Relaxed structures: SnGe

In SnGe, a fraction x of the Ge atoms was replaced by Si. Every composition used one cell of 12 atoms with 6 of these sites, and the atoms and the lattice relaxed.

SnGe (Cm), relaxed in r2SCAN (our DFT code):
{"group": "Cm", "cell": {"a": 7.521, "b": 12.948, "c": 4.332, "beta": 125.15}, "sites": [["Ge", "2a", 0.4778, 0.5, 0.9779], ["Ge", "4b", 0.2608, 0.3397, 0.7607], ["Sn", "2a", 0.2276, 0, 0.7275], ["Sn", "4b", 0.0115, 0.3274, 0.0116]]}

SnGe (started in Cm), relaxed in PBEsol (our DFT code) (doubtful: it relaxed to a cell whose proportions differ from the given one's by over 8%):
{"group": "Imm2", "cell": {"a": 4.315, "b": 12.934, "c": 6.138}, "sites": [["Ge", "2b", 0, 0.5, 0.978], ["Ge", "4d", 0, 0.3397, 0.7608], ["Sn", "2a", 0, 0, 0.7285], ["Sn", "4d", 0, 0.1727, 0.0109]]}

SnGe (Cm), relaxed in r2SCAN+D3(BJ) (our DFT code):
{"group": "Cm", "cell": {"a": 7.486, "b": 12.887, "c": 4.312, "beta": 125.15}, "sites": [["Ge", "2a", 0.478, 0.5, 0.978], ["Ge", "4b", 0.2607, 0.3397, 0.7606], ["Sn", "2a", 0.2277, 0, 0.7276], ["Sn", "4b", 0.0115, 0.3274, 0.0116]]}

SnGe (Cm), relaxed in HISS (our DFT code):
{"group": "Cm", "cell": {"a": 7.461, "b": 12.844, "c": 4.3, "beta": 125.18}, "sites": [["Ge", "2a", 0.4785, 0.5, 0.9786], ["Ge", "4b", 0.2604, 0.3395, 0.7604], ["Sn", "2a", 0.2279, 0, 0.7279], ["Sn", "4b", 0.0114, 0.3276, 0.0114]]}

SnGe (Cm), relaxed in HSE06 (our DFT code):
{"group": "Cm", "cell": {"a": 7.519, "b": 12.946, "c": 4.332, "beta": 125.16}, "sites": [["Ge", "2a", 0.4785, 0.5, 0.9786], ["Ge", "4b", 0.2605, 0.3395, 0.7604], ["Sn", "2a", 0.2281, 0, 0.7281], ["Sn", "4b", 0.0112, 0.3275, 0.0113]]}

SnGe (Cm), relaxed in LDA (CP2K):
{"group": "Cm", "cell": {"a": 7.38, "b": 12.707, "c": 4.253, "beta": 125.17}, "sites": [["Ge", "2a", 0.4792, 0.5, 0.9792], ["Ge", "4b", 0.2602, 0.3395, 0.7601], ["Sn", "2a", 0.2291, 0, 0.7291], ["Sn", "4b", 0.0107, 0.3278, 0.0107]]}

Sn6SiGe5 (Cm), relaxed in r2SCAN (our DFT code):
{"group": "Cm", "cell": {"a": 7.495, "b": 12.886, "c": 7.498, "beta": 109.67}, "sites": [["Ge", "2a", 0.4894, 0, 0.5106], ["Ge", "4b", 0.3805, 0.1605, 0.619], ["Ge", "4b", 0.382, 0.3424, 0.1186], ["Si", "2a", 0.4881, 0.5, 0.0118], ["Sn", "2a", 0.3589, 0, 0.1343], ["Sn", "2a", 0.3654, 0.5, 0.6416], ["Sn", "4b", 0.0057, 0.1717, 0.4941], ["Sn", "4b", 0.0059, 0.3271, 0.9942]]}

Sn6SiGe5 (Cm), relaxed in PBEsol (our DFT code) (doubtful: it relaxed to a cell whose proportions differ from the given one's by over 8%):
{"group": "Cm", "cell": {"a": 7.476, "b": 12.858, "c": 7.477, "beta": 109.71}, "sites": [["Ge", "2a", 0.4897, 0, 0.5103], ["Ge", "4b", 0.3805, 0.1605, 0.6191], ["Ge", "4b", 0.3819, 0.3425, 0.1186], ["Si", "2a", 0.4884, 0.5, 0.0117], ["Sn", "2a", 0.359, 0, 0.1338], ["Sn", "2a", 0.3658, 0.5, 0.6416], ["Sn", "4b", 0.0056, 0.1718, 0.4943], ["Sn", "4b", 0.0057, 0.327, 0.9944]]}

Sn6SiGe5 (Cm), relaxed in r2SCAN+D3(BJ) (our DFT code):
{"group": "Cm", "cell": {"a": 7.46, "b": 12.826, "c": 7.463, "beta": 109.67}, "sites": [["Ge", "2a", 0.4896, 0, 0.5105], ["Ge", "4b", 0.3805, 0.1605, 0.6191], ["Ge", "4b", 0.3819, 0.3424, 0.1186], ["Si", "2a", 0.4882, 0.5, 0.0118], ["Sn", "2a", 0.359, 0, 0.1342], ["Sn", "2a", 0.3655, 0.5, 0.6415], ["Sn", "4b", 0.0057, 0.1718, 0.4941], ["Sn", "4b", 0.0058, 0.327, 0.9942]]}

Sn6SiGe5 (Cm), relaxed in HSE06 (our DFT code):
{"group": "Cm", "cell": {"a": 7.489, "b": 12.875, "c": 7.491, "beta": 109.63}, "sites": [["Ge", "2a", 0.4898, 0, 0.5102], ["Ge", "4b", 0.3803, 0.1608, 0.6192], ["Ge", "4b", 0.3818, 0.3423, 0.1187], ["Si", "2a", 0.4887, 0.5, 0.0114], ["Sn", "2a", 0.359, 0, 0.134], ["Sn", "2a", 0.3656, 0.5, 0.6416], ["Sn", "4b", 0.0056, 0.1716, 0.4942], ["Sn", "4b", 0.0058, 0.3272, 0.9943]]}

Sn3Si2Ge (Cm), relaxed in r2SCAN (our DFT code):
{"group": "Cm", "cell": {"a": 7.42, "b": 12.744, "c": 4.276, "beta": 125.18}, "sites": [["Ge", "2a", 0.4709, 0.5, 0.9709], ["Si", "4b", 0.2608, 0.3397, 0.7608], ["Sn", "2a", 0.2272, 0, 0.7272], ["Sn", "4b", 0.0151, 0.3252, 0.0152]]}

Sn3Si2Ge (Cm), relaxed in r2SCAN+D3(BJ) (our DFT code):
{"group": "Cm", "cell": {"a": 7.387, "b": 12.689, "c": 4.257, "beta": 125.18}, "sites": [["Ge", "2a", 0.4711, 0.5, 0.9711], ["Si", "4b", 0.2607, 0.3397, 0.7607], ["Sn", "2a", 0.2274, 0, 0.7274], ["Sn", "4b", 0.015, 0.3252, 0.0151]]}

Sn3Si2Ge (Cm), relaxed in HISS (our DFT code):
{"group": "Cm", "cell": {"a": 7.368, "b": 12.658, "c": 4.246, "beta": 125.19}, "sites": [["Ge", "2a", 0.4717, 0.5, 0.9717], ["Si", "4b", 0.2606, 0.3394, 0.7605], ["Sn", "2a", 0.2276, 0, 0.7276], ["Sn", "4b", 0.0148, 0.3255, 0.0148]]}

Sn3Si2Ge (Cm), relaxed in HSE06 (our DFT code):
{"group": "Cm", "cell": {"a": 7.412, "b": 12.731, "c": 4.272, "beta": 125.18}, "sites": [["Ge", "2a", 0.4713, 0.5, 0.9713], ["Si", "4b", 0.2605, 0.3394, 0.7605], ["Sn", "2a", 0.2277, 0, 0.7276], ["Sn", "4b", 0.015, 0.3253, 0.015]]}

Sn3Si2Ge (Cm), relaxed in LDA (CP2K):
{"group": "Cm", "cell": {"a": 7.289, "b": 12.527, "c": 4.203, "beta": 125.2}, "sites": [["Ge", "2a", 0.473, 0.5, 0.973], ["Si", "4b", 0.2601, 0.3393, 0.7601], ["Sn", "2a", 0.2288, 0, 0.7287], ["Sn", "4b", 0.0141, 0.3258, 0.0141]]}

Sn6Si5Ge (Cm), relaxed in PBEsol (our DFT code) (doubtful: it relaxed to a cell whose proportions differ from the given one's by over 8%):
{"group": "Cm", "cell": {"a": 7.373, "b": 12.645, "c": 7.375, "beta": 109.58}, "sites": [["Ge", "2a", 0.4861, 0, 0.5139], ["Si", "2a", 0.4851, 0.5, 0.015], ["Si", "4b", 0.3803, 0.1606, 0.6192], ["Si", "4b", 0.3816, 0.3422, 0.1188], ["Sn", "2a", 0.359, 0, 0.1343], ["Sn", "2a", 0.3654, 0.5, 0.6417], ["Sn", "4b", 0.0075, 0.174, 0.4923], ["Sn", "4b", 0.0077, 0.3248, 0.9923]]}

Sn6Si5Ge (Cm), relaxed in r2SCAN+D3(BJ) (our DFT code):
{"group": "Cm", "cell": {"a": 7.365, "b": 12.636, "c": 7.367, "beta": 109.6}, "sites": [["Ge", "2a", 0.4861, 0, 0.514], ["Si", "2a", 0.4851, 0.5, 0.015], ["Si", "4b", 0.3805, 0.1605, 0.6191], ["Si", "4b", 0.3817, 0.3422, 0.1187], ["Sn", "2a", 0.3591, 0, 0.1345], ["Sn", "2a", 0.3652, 0.5, 0.6414], ["Sn", "4b", 0.0075, 0.174, 0.4923], ["Sn", "4b", 0.0076, 0.325, 0.9924]]}

Sn6Si5Ge (Cm), relaxed in HSE06 (our DFT code):
{"group": "Cm", "cell": {"a": 7.388, "b": 12.673, "c": 7.389, "beta": 109.6}, "sites": [["Ge", "2a", 0.4861, 0, 0.5139], ["Si", "2a", 0.4852, 0.5, 0.0149], ["Si", "4b", 0.3803, 0.1608, 0.6192], ["Si", "4b", 0.3817, 0.3421, 0.1187], ["Sn", "2a", 0.359, 0, 0.1343], ["Sn", "2a", 0.3653, 0.5, 0.6415], ["Sn", "4b", 0.0074, 0.1738, 0.4923], ["Sn", "4b", 0.0077, 0.325, 0.9924]]}

SnSi (Cm), relaxed in r2SCAN (our DFT code):
{"group": "Cm", "cell": {"a": 7.376, "b": 12.635, "c": 4.253, "beta": 125.2}, "sites": [["Si", "2a", 0.4709, 0.5, 0.9709], ["Si", "4b", 0.2638, 0.342, 0.7638], ["Sn", "2a", 0.2207, 0, 0.7206], ["Sn", "4b", 0.0154, 0.3258, 0.0155]]}

SnSi (Cm), relaxed in PBEsol (our DFT code) (doubtful: it relaxed to a cell whose proportions differ from the given one's by over 8%):
{"group": "Cm", "cell": {"a": 7.351, "b": 12.588, "c": 4.24, "beta": 125.22}, "sites": [["Si", "2a", 0.4712, 0.5, 0.9712], ["Si", "4b", 0.2635, 0.342, 0.7635], ["Sn", "2a", 0.2207, 0, 0.7206], ["Sn", "4b", 0.0155, 0.3257, 0.0156]]}

SnSi (Cm), relaxed in r2SCAN+D3(BJ) (our DFT code):
{"group": "Cm", "cell": {"a": 7.344, "b": 12.582, "c": 4.235, "beta": 125.2}, "sites": [["Si", "2a", 0.4711, 0.5, 0.9711], ["Si", "4b", 0.2637, 0.342, 0.7637], ["Sn", "2a", 0.2209, 0, 0.7208], ["Sn", "4b", 0.0153, 0.3258, 0.0154]]}

SnSi (started in Cm), relaxed in HISS (our DFT code):
{"group": "Imm2", "cell": {"a": 4.224, "b": 12.552, "c": 5.986}, "sites": [["Si", "2b", 0, 0.5, 0.0282], ["Si", "4d", 0, 0.3416, 0.2366], ["Sn", "2a", 0, 0, 0.2787], ["Sn", "4d", 0, 0.174, 0.9849]]}

SnSi (started in Cm), relaxed in HSE06 (our DFT code):
{"group": "Imm2", "cell": {"a": 4.247, "b": 12.614, "c": 6.018}, "sites": [["Si", "2a", 0, 0, 0.0287], ["Si", "4d", 0, 0.1582, 0.2364], ["Sn", "2b", 0, 0.5, 0.2792], ["Sn", "4d", 0, 0.3259, 0.9847]]}
